Crystal record: Fe5Hg (Cmmm)

This crystal was derived from Fe5Zn (Cmmm) by replacing Zn by Hg.

Structure relaxed by PBEsol in our DFT code. Also run on that structure: r2SCAN (GPAW). Relaxed separately: the hybrid HSE06 (our DFT code) and the machine-learned potential MACE-MPA-0.

Computing times, on virtual CPUs of a shared AMD EPYC server
Method | k-points | One run
PBEsol (our DFT code) | 10×10×13 | 2.2 min on 1 CPU
r2SCAN (GPAW) | 10×10×13 | not given
HSE06 (our DFT code) | 8×8×11 | 80 s on 16 CPUs
HISS (our DFT code) | 8×8×11 | 79 s on 16 CPUs
MACE-MPA-0 | n/a | under 1 s on 1 CPU
PBEsol+DMFT (w2dynamics) | 14×10×10 | not given
One run is the wall time to compute the 6-atom cell from scratch, at fixed geometry with those k-points, plus any analysis of its bands, orbitals and charges, which differs between methods. DMFT's k-points and times are for primitive cells, which can have fewer atoms, and one run covers its bands and all the iterations of its loop.

HSE06 tends to make a metal's bands too wide and its moments too large, so a GGA is often nearer to measurement. The density of states is a broadened average over interpolated bands, and can be 20% or more from the value at the Fermi level itself. Bulk Fe5Hg was computed with parallel spins. At its relaxed geometry under PBEsol, the lower of two antiparallel starts ends about 70 meV per magnetic atom higher, and no other order was tried.

The crystal is orthorhombic (Cmmm). Its primitive cell in POSCAR format:
Fe5Hg
1.0
2.054 -6.0165 0
2.054 6.0165 0
0 0 3.0597
Fe Hg
5 1
Direct
0 0 0
0.6797 0.3203 0
0.3203 0.6797 0
0.8343 0.1657 0.5
0.1657 0.8343 0.5
0.5 0.5 0.5

At 0 K, PBEsol finds no imaginary vibration at the zone centre. In PBEsol it is unstable against its elements.

Formation energy (eV/atom): PBEsol gives 0.241, HSE06 gives 0.125, MACE-MPA-0 gives 0.271
Spin moment per atom (μB): PBEsol gives 2.06, HSE06 gives 2.46, r2SCAN gives 2.24
Volume per atom (Å³): PBEsol gives 12.60, HSE06 gives 14.04, MACE-MPA-0 gives 13.38
Bulk modulus (GPa): MACE-MPA-0 gives 161
Density of states at E_F (states/eV per atom): PBEsol gives 0.75, HSE06 gives 0.43, r2SCAN gives 0.60
Highest phonon at Γ (cm⁻¹): PBEsol gives 306, MACE-MPA-0 gives 274

It has no band gap in PBEsol, and the states at the Fermi level are mainly Fe d. It has none in HSE06 or HISS either. Dynamical mean-field theory (PBEsol+DMFT in w2dynamics; U = 6.6 eV and J = 0.82 eV on Fe d) describes the paramagnet at 600 K. Such results depend on U and J. The paramagnet is a bad metal, in which d electrons of Fe scatter too strongly to form quasiparticles, so it has no mass enhancement. It has unscreened d moments of up to 2.2 μB.